Relaxed structures: MgZn7S7Te

One point defect at a time was put into MgZn7S7Te: S vacancy (site 3 of 7); Zn vacancy (site 3 of 7); Zn vacancy (site 6 of 7). The perfect cell has 32 atoms. Its lattice was held, and the atoms relaxed.

MgZn7S7Te (P1), relaxed in r2SCAN:
32
Lattice="-7.2286 1.9515 -0.0058 0 7.8061 0 -0.9279 -1.9515 -11.9104" pbc="T T T"
S -4.044 1.952 -11.044
S -4.044 5.855 -11.044
S -0.83 0 -10.628
S -0.83 3.903 -10.628
Zn -1.977 1.951 -9.889
Zn -1.977 5.854 -9.889
Zn -5.93 1.952 -9.686
Zn -5.93 5.855 -9.686
Te -5.643 3.904 -8.061
Te -5.643 7.807 -8.061
S -2.249 1.951 -7.519
S -2.249 5.854 -7.519
Zn -3.369 -0.001 -6.839
Zn -3.369 3.902 -6.839
Zn -7.5 3.903 -6.292
Zn -7.5 7.806 -6.292
S -7.26 1.952 -5.006
S -7.26 5.855 -5.006
S -3.888 3.903 -4.534
S -3.888 7.806 -4.534
Zn -5.131 1.951 -3.965
Zn -5.131 5.854 -3.965
Zn -1.782 0 -3.462
Zn -1.782 3.903 -3.462
S -1.572 1.952 -2.189
S -1.572 5.855 -2.189
S -5.548 1.951 -1.639
S -5.548 5.854 -1.639
Zn -6.755 3.903 -1.064
Zn -6.755 7.806 -1.064
Mg -3.349 1.952 -0.536
Mg -3.349 5.855 -0.536

MgZn7S7Te (P1), relaxed in PBEsol:
32
Lattice="-7.1861 1.9389 -0.0079 0 7.7558 0 -0.926 -1.9389 -11.8392" pbc="T T T"
S -4.014 1.939 -10.963
S -4.014 5.817 -10.963
S -0.828 0 -10.566
S -0.828 3.878 -10.566
Zn -1.959 1.939 -9.822
Zn -1.959 5.817 -9.822
Zn -5.899 1.94 -9.632
Zn -5.899 5.818 -9.632
Te -5.612 3.879 -8.012
Te -5.612 7.757 -8.012
S -2.237 1.938 -7.473
S -2.237 5.816 -7.473
Zn -3.35 -0.001 -6.798
Zn -3.35 3.877 -6.798
Zn -7.458 3.878 -6.255
Zn -7.458 7.756 -6.255
S -7.219 1.939 -4.98
S -7.219 5.817 -4.98
S -3.869 3.877 -4.51
S -3.869 7.755 -4.51
Zn -5.104 1.939 -3.946
Zn -5.104 5.816 -3.946
Zn -1.776 0 -3.447
Zn -1.776 3.878 -3.447
S -1.56 1.939 -2.186
S -1.56 5.817 -2.186
S -5.525 1.939 -1.636
S -5.525 5.817 -1.636
Zn -6.72 3.878 -1.06
Zn -6.72 7.756 -1.06
Mg -3.332 1.939 -0.533
Mg -3.332 5.817 -0.533

A neutral S vacancy (site 3 of 7) in MgZn7S7Te (P1), 32-atom cell, relaxed in r2SCAN:
31
Lattice="-7.2286 1.9515 -0.0058 0 7.8061 0 -0.9279 -1.9515 -11.9104" pbc="T T T"
S -4.154 1.954 -11.018
S -3.88 5.886 -11.003
S -7.99 5.855 -10.636
Zn -6.55 1.741 -10.067
Zn -1.693 6.013 -9.982
Zn -2.311 2.414 -9.741
Zn -5.81 5.796 -9.641
Te -5.745 3.691 -8.237
Te -5.711 0.04 -8.14
S -2.276 5.885 -7.58
S -2.279 1.986 -7.481
Zn -3.433 0.007 -6.865
Zn -3.484 3.939 -6.886
Zn -7.447 3.931 -6.33
Zn -7.529 7.795 -6.31
S -7.254 1.96 -5.026
S -7.225 5.852 -5.01
S -3.86 3.894 -4.544
S -3.864 7.803 -4.525
Zn -5.13 1.949 -3.969
Zn -5.106 5.834 -3.915
Zn -1.734 0.023 -3.43
Zn -1.727 3.852 -3.434
S -1.538 5.838 -2.193
S -1.421 1.936 -2.083
S -5.479 1.896 -1.622
S -5.514 5.795 -1.571
Zn -6.715 7.76 -1.081
Zn -6.628 3.796 -0.724
Mg -3.271 1.942 -0.529
Mg -3.294 5.884 -0.509

A neutral S vacancy (site 3 of 7) in MgZn7S7Te (P1), 32-atom cell, relaxed in PBEsol:
31
Lattice="-7.1861 1.9389 -0.0079 0 7.7558 0 -0.926 -1.9389 -11.8392" pbc="T T T"
S -4.154 1.944 -10.929
S -3.84 5.854 -10.915
S -7.936 5.817 -10.572
Zn -6.525 1.723 -10.02
Zn -1.655 5.99 -9.921
Zn -2.296 2.399 -9.68
Zn -5.77 5.751 -9.581
Te -5.713 3.644 -8.197
Te -5.684 0.045 -8.095
S -2.264 5.85 -7.539
S -2.263 1.972 -7.429
Zn -3.463 3.914 -6.854
Zn -3.415 0.008 -6.826
Zn -7.399 3.908 -6.295
Zn -7.491 7.746 -6.272
S -7.214 1.949 -5
S -7.182 5.816 -4.983
S -3.841 3.869 -4.523
S -3.845 7.752 -4.5
Zn -5.103 1.936 -3.951
Zn -5.078 5.797 -3.893
Zn -1.73 0.023 -3.411
Zn -1.725 3.826 -3.42
S -1.53 5.798 -2.187
S -1.407 1.924 -2.077
S -5.458 1.881 -1.618
S -5.493 5.754 -1.564
Zn -6.683 7.707 -1.073
Zn -6.592 3.771 -0.73
Mg -3.256 1.931 -0.524
Mg -3.277 5.854 -0.499

A neutral Zn vacancy (site 3 of 7) in MgZn7S7Te (P1), 32-atom cell, relaxed in r2SCAN:
31
Lattice="-7.2286 1.9515 -0.0058 0 7.8061 0 -0.9279 -1.9515 -11.9104" pbc="T T T"
S -3.992 1.932 -10.989
S -4.156 5.881 -10.983
S -8.008 1.885 -10.584
S -0.879 3.977 -10.587
Zn -6.053 6.672 -10.069
Zn -1.956 1.819 -9.97
Zn -2.052 5.962 -9.899
Te -5.633 3.287 -8.246
Te -5.65 0.496 -8.009
S -2.145 1.911 -7.517
S -2.39 5.804 -7.506
Zn -3.31 0.034 -6.783
Zn -3.435 3.752 -6.845
Zn -7.376 3.784 -6.327
Zn -7.604 7.815 -6.28
S -7.199 5.818 -5.116
S -7.269 1.897 -4.94
S -3.885 3.867 -4.531
S -3.889 7.785 -4.512
Zn -5.122 1.923 -3.897
Zn -5.12 5.827 -3.939
Zn -1.738 3.884 -3.5
Zn -1.798 -0.031 -3.409
S -1.51 1.94 -2.225
S -1.596 5.82 -2.16
S -5.501 1.932 -1.586
S -5.562 5.839 -1.627
Zn -6.759 7.8 -1.056
Zn -6.745 3.872 -0.959
Mg -3.228 2.026 -0.53
Mg -3.391 5.785 -0.445

A neutral Zn vacancy (site 3 of 7) in MgZn7S7Te (P1), 32-atom cell, relaxed in PBEsol:
31
Lattice="-7.1861 1.9389 -0.0079 0 7.7558 0 -0.926 -1.9389 -11.8392" pbc="T T T"
S -3.992 1.909 -10.869
S -4.131 5.832 -10.897
S -7.933 1.873 -10.507
S -0.894 3.946 -10.528
Zn -6.032 6.638 -10.011
Zn -1.94 1.803 -9.893
Zn -2.037 5.928 -9.831
Te -5.607 3.28 -8.231
Te -5.62 0.502 -7.969
S -2.135 1.905 -7.473
S -2.377 5.768 -7.463
Zn -3.432 3.734 -6.816
Zn -3.296 0.038 -6.749
Zn -7.322 3.765 -6.303
Zn -7.557 7.767 -6.251
S -7.157 5.781 -5.092
S -7.225 1.89 -4.918
S -3.866 3.842 -4.511
S -3.869 7.734 -4.488
Zn -5.094 1.91 -3.879
Zn -5.092 5.789 -3.921
Zn -1.731 3.857 -3.493
Zn -1.79 -0.032 -3.394
S -1.494 1.929 -2.216
S -1.583 5.776 -2.154
S -5.474 1.918 -1.578
S -5.534 5.797 -1.621
Zn -6.719 7.747 -1.051
Zn -6.706 3.845 -0.952
Mg -3.205 2.011 -0.517
Mg -3.368 5.732 -0.437

A neutral Zn vacancy (site 6 of 7) in MgZn7S7Te (P1), 32-atom cell, spin-polarized, relaxed in r2SCAN:
31
Lattice="-7.2286 1.9515 -0.0058 0 7.8061 0 -0.9279 -1.9515 -11.9104" pbc="T T T"
S -4.078 5.851 -11.056
S -4.034 1.948 -11
S -0.874 -0.002 -10.604
S -0.895 3.905 -10.628
Zn -1.959 2.005 -9.862
Zn -1.993 5.801 -9.894
Zn -5.964 1.952 -9.774
Zn -6.025 5.851 -9.831
Te -5.649 3.919 -8.057
Te -5.65 7.79 -8.052
S -2.264 1.933 -7.494
S -2.263 5.874 -7.506
Zn -3.364 -0.003 -6.768
Zn -3.328 3.906 -6.837
Zn -7.525 3.906 -6.252
Zn -7.523 7.806 -6.252
S -7.26 1.957 -5.011
S -7.254 5.852 -5.009
S -3.865 3.905 -4.588
S -3.91 7.806 -4.499
Zn -5.122 1.986 -3.952
Zn -5.119 5.823 -3.949
Zn -1.777 -0.069 -3.404
Zn -1.783 3.98 -3.423
S -1.612 1.961 -2.225
S -1.44 5.852 -2.179
S -5.498 2.157 -1.68
S -5.432 5.628 -1.669
Zn -6.859 3.917 -1.05
Mg -3.223 5.822 -0.589
Mg -3.355 1.976 -0.548

A neutral Zn vacancy (site 6 of 7) in MgZn7S7Te (P1), 32-atom cell, spin-polarized, relaxed in PBEsol:
31
Lattice="-7.1861 1.9389 -0.0079 0 7.7558 0 -0.926 -1.9389 -11.8392" pbc="T T T"
S -4.034 5.823 -10.962
S -4.017 1.937 -10.946
S -0.859 -0.001 -10.576
S -0.888 3.88 -10.587
Zn -1.943 1.981 -9.827
Zn -5.989 5.813 -9.786
Zn -1.96 5.776 -9.839
Zn -5.935 1.936 -9.723
Te -5.616 3.896 -8.006
Te -5.616 7.735 -8.002
S -2.249 1.927 -7.463
S -2.245 5.827 -7.466
Zn -3.316 3.878 -6.774
Zn -3.333 -0.002 -6.738
Zn -7.486 3.88 -6.212
Zn -7.482 7.755 -6.21
S -7.207 1.942 -4.981
S -7.21 5.815 -4.976
S -3.857 3.88 -4.529
S -3.873 7.755 -4.489
Zn -5.089 1.954 -3.879
Zn -5.091 5.804 -3.88
Zn -1.767 -0.058 -3.39
Zn -1.776 3.936 -3.394
S -1.557 1.942 -2.207
S -1.454 5.815 -2.16
S -5.534 1.966 -1.643
S -5.493 5.777 -1.635
Zn -6.685 3.884 -1.116
Mg -3.362 1.952 -0.58
Mg -3.283 5.808 -0.6
